Relaxed structures: TiNb2Mo4Al

In TiNb2Mo4Al, a fraction x of the Al atoms was replaced by Ag. Every composition used one cell of 16 atoms with 2 of these sites, and the atoms and the lattice relaxed.

TiNb2Mo4Al (C2/m), relaxed in r2SCAN:
{"group": "C2/m", "cell": {"a": 7.798, "b": 4.506, "c": 7.771, "beta": 109.61}, "sites": [["Al", "2a", 0, 0, 0], ["Mo", "4i", 0.1216, 0.5, 0.8659], ["Mo", "4i", 0.1247, 0, 0.3755], ["Nb", "4i", 0.2469, 0.5, 0.2404], ["Ti", "2d", 0, 0.5, 0.5]]}

TiNb2Mo4Al (C2/m), relaxed in PBEsol:
{"group": "C2/m", "cell": {"a": 7.74, "b": 4.475, "c": 7.713, "beta": 109.61}, "sites": [["Al", "2a", 0, 0, 0], ["Mo", "4i", 0.1216, 0.5, 0.866], ["Mo", "4i", 0.1252, 0, 0.3765], ["Nb", "4i", 0.2471, 0.5, 0.2411], ["Ti", "2d", 0, 0.5, 0.5]]}

TiNb2Mo4Al (C2/m), relaxed in HSE06:
{"group": "C2/m", "cell": {"a": 7.777, "b": 4.487, "c": 7.736, "beta": 109.69}, "sites": [["Al", "2a", 0, 0, 0], ["Mo", "4i", 0.1207, 0.5, 0.8633], ["Mo", "4i", 0.1239, 0, 0.3741], ["Nb", "4i", 0.2465, 0.5, 0.2397], ["Ti", "2d", 0, 0.5, 0.5]]}

Ti2Nb4Mo8AlAg (C2/m), relaxed in PBEsol:
{"group": "C2/m", "cell": {"a": 14.825, "b": 4.475, "c": 7.76, "beta": 99.91}, "sites": [["Ag", "2a", 0, 0, 0], ["Al", "2d", 0, 0.5, 0.5], ["Mo", "4i", 0.0664, 0, 0.6867], ["Mo", "4i", 0.0682, 0.5, 0.1919], ["Mo", "4i", 0.1872, 0.5, 0.562], ["Mo", "4i", 0.1896, 0, 0.0647], ["Nb", "4i", 0.1213, 0.5, 0.8725], ["Nb", "4i", 0.122, 0, 0.3763], ["Ti", "4i", 0.2497, 0.5, 0.2488]]}

Ti2Nb4Mo8AlAg (C2/m), relaxed in HSE06:
{"group": "C2/m", "cell": {"a": 14.892, "b": 4.487, "c": 7.787, "beta": 99.84}, "sites": [["Ag", "2a", 0, 0, 0], ["Al", "2d", 0, 0.5, 0.5], ["Mo", "4i", 0.0668, 0, 0.6872], ["Mo", "4i", 0.069, 0.5, 0.1919], ["Mo", "4i", 0.1861, 0.5, 0.5618], ["Mo", "4i", 0.1882, 0, 0.0647], ["Nb", "4i", 0.1215, 0.5, 0.8711], ["Nb", "4i", 0.1217, 0, 0.3776], ["Ti", "4i", 0.2491, 0.5, 0.2487]]}

TiNb2Mo4Ag (C2/m), relaxed in r2SCAN:
{"group": "C2/m", "cell": {"a": 7.841, "b": 4.528, "c": 7.827, "beta": 109.53}, "sites": [["Ag", "2a", 0, 0, 0], ["Mo", "4i", 0.1211, 0.5, 0.8629], ["Mo", "4i", 0.125, 0, 0.3745], ["Nb", "4i", 0.2488, 0.5, 0.2462], ["Ti", "2d", 0, 0.5, 0.5]]}

TiNb2Mo4Ag (C2/m), relaxed in PBEsol:
{"group": "C2/m", "cell": {"a": 7.783, "b": 4.494, "c": 7.761, "beta": 109.54}, "sites": [["Ag", "2a", 0, 0, 0], ["Mo", "4i", 0.1212, 0.5, 0.863], ["Mo", "4i", 0.1255, 0, 0.3759], ["Nb", "4i", 0.2485, 0.5, 0.2454], ["Ti", "2d", 0, 0.5, 0.5]]}

TiNb2Mo4Ag (C2/m), relaxed in HSE06:
{"group": "C2/m", "cell": {"a": 7.802, "b": 4.514, "c": 7.797, "beta": 109.48}, "sites": [["Ag", "2a", 0, 0, 0], ["Mo", "4i", 0.1207, 0.5, 0.8623], ["Mo", "4i", 0.1244, 0, 0.3727], ["Nb", "4i", 0.2493, 0.5, 0.2474], ["Ti", "2d", 0, 0.5, 0.5]]}
